Relaxed structures: Nb2O5

A uniaxial stress strained Nb2O5 along [010]. Positive strain is tensile. The atoms and the rest of the lattice relaxed, so that the only stress is the imposed one.

Nb2O5 (P2/m), unstable to distortion according to a learned potential, relaxed in PBE (CP2K):
{"group": "P2/m", "cell": {"a": 3.872, "b": 3.879, "c": 6.844, "beta": 104.56}, "sites": [["Nb", "2m", 0.3578, 0, 0.2106], ["O", "1g", 0.5, 0, 0.5], ["O", "2m", 0.1946, 0, 0.8695], ["O", "2n", 0.3194, 0.5, 0.2012]]}

Nb2O5 (P2/m), -1% uniaxial strain along [010], relaxed in r2SCAN (VASP):
{"group": "P2/m", "cell": {"a": 3.848, "b": 3.814, "c": 6.747, "beta": 104.05}, "sites": [["Nb", "2m", 0.3548, 0, 0.2098], ["O", "1g", 0.5, 0, 0.5], ["O", "2m", 0.1982, 0, 0.8697], ["O", "2n", 0.3064, 0.5, 0.2013]]}

Nb2O5 (P2/m), -1% uniaxial strain along [010], relaxed in PBEsol (Quantum ESPRESSO):
{"group": "P2/m", "cell": {"a": 3.85, "b": 3.809, "c": 6.716, "beta": 104.01}, "sites": [["Nb", "2m", 0.3536, 0, 0.2086], ["O", "1g", 0.5, 0, 0.5], ["O", "2m", 0.1987, 0, 0.87], ["O", "2n", 0.3024, 0.5, 0.2014]]}

Nb2O5 (P2/m), -1% uniaxial strain along [010], relaxed in PBE (CP2K):
{"group": "P2/m", "cell": {"a": 3.893, "b": 3.84, "c": 6.819, "beta": 103.7}, "sites": [["Nb", "2m", 0.3591, 0, 0.2106], ["O", "1g", 0.5, 0, 0.5], ["O", "2m", 0.1999, 0, 0.8696], ["O", "2n", 0.3022, 0.5, 0.2012]]}

Nb2O5 (P2/m), -2% uniaxial strain along [010], relaxed in r2SCAN (VASP):
{"group": "P2/m", "cell": {"a": 3.865, "b": 3.775, "c": 6.713, "beta": 102.84}, "sites": [["Nb", "2m", 0.3526, 0, 0.21], ["O", "1g", 0.5, 0, 0.5], ["O", "2m", 0.2053, 0, 0.8709], ["O", "2n", 0.2853, 0.5, 0.2043]]}

Nb2O5 (P2/m), -2% uniaxial strain along [010], relaxed in PBEsol (Quantum ESPRESSO):
{"group": "P2/m", "cell": {"a": 3.865, "b": 3.771, "c": 6.675, "beta": 102.63}, "sites": [["Nb", "2m", 0.3497, 0, 0.2089], ["O", "1g", 0.5, 0, 0.5], ["O", "2m", 0.2063, 0, 0.8717], ["O", "2n", 0.2802, 0.5, 0.2062]]}

Nb2O5 (P2/m), -2% uniaxial strain along [010], relaxed in PBE (CP2K):
{"group": "P2/m", "cell": {"a": 3.917, "b": 3.801, "c": 6.781, "beta": 102.38}, "sites": [["Nb", "2m", 0.3568, 0, 0.2108], ["O", "1g", 0.5, 0, 0.5], ["O", "2m", 0.2078, 0, 0.871], ["O", "2n", 0.2805, 0.5, 0.2047]]}

Nb2O5 (P2/m), -3% uniaxial strain along [010], relaxed in r2SCAN (VASP):
{"group": "P2/m", "cell": {"a": 3.878, "b": 3.737, "c": 6.662, "beta": 100.98}, "sites": [["Nb", "2m", 0.3453, 0, 0.2108], ["O", "1g", 0.5, 0, 0.5], ["O", "2m", 0.2148, 0, 0.8738], ["O", "2n", 0.2607, 0.5, 0.2127]]}

Nb2O5 (P2/m), -3% uniaxial strain along [010], relaxed in PBEsol (Quantum ESPRESSO):
{"group": "P2/m", "cell": {"a": 3.873, "b": 3.732, "c": 6.623, "beta": 100.62}, "sites": [["Nb", "2m", 0.3407, 0, 0.2099], ["O", "1g", 0.5, 0, 0.5], ["O", "2m", 0.2162, 0, 0.875], ["O", "2n", 0.2547, 0.5, 0.2163]]}

Nb2O5 (P2/m), -3% uniaxial strain along [010], relaxed in PBE (CP2K):
{"group": "P2/m", "cell": {"a": 3.943, "b": 3.762, "c": 6.749, "beta": 101.29}, "sites": [["Nb", "2m", 0.3549, 0, 0.211], ["O", "1g", 0.5, 0, 0.5], ["O", "2m", 0.214, 0, 0.8725], ["O", "2n", 0.2632, 0.5, 0.2087]]}

Nb2O5 (P2/m), -3% uniaxial strain along [010], other dimensions held, relaxed in r2SCAN (VASP):
{"group": "P2/m", "cell": {"a": 3.832, "b": 3.737, "c": 6.783, "beta": 105.25}, "sites": [["Nb", "2m", 0.366, 0, 0.2101], ["O", "1g", 0.5, 0, 0.5], ["O", "2m", 0.1951, 0, 0.8688], ["O", "2n", 0.2966, 0.5, 0.195]]}

Nb2O5 (P2/m), -3% uniaxial strain along [010], other dimensions held, relaxed in PBEsol (Quantum ESPRESSO):
{"group": "P2/m", "cell": {"a": 3.836, "b": 3.732, "c": 6.748, "beta": 105.08}, "sites": [["Nb", "2m", 0.3639, 0, 0.2089], ["O", "1g", 0.5, 0, 0.5], ["O", "2m", 0.1966, 0, 0.8699], ["O", "2n", 0.2897, 0.5, 0.1976]]}

Nb2O5 (P2/m), -3% uniaxial strain along [010], other dimensions held, relaxed in PBE (CP2K):
{"group": "P2/m", "cell": {"a": 3.872, "b": 3.762, "c": 6.844, "beta": 104.55}, "sites": [["Nb", "2m", 0.367, 0, 0.2111], ["O", "1g", 0.5, 0, 0.5], ["O", "2m", 0.1986, 0, 0.8697], ["O", "2n", 0.2886, 0.5, 0.1984]]}
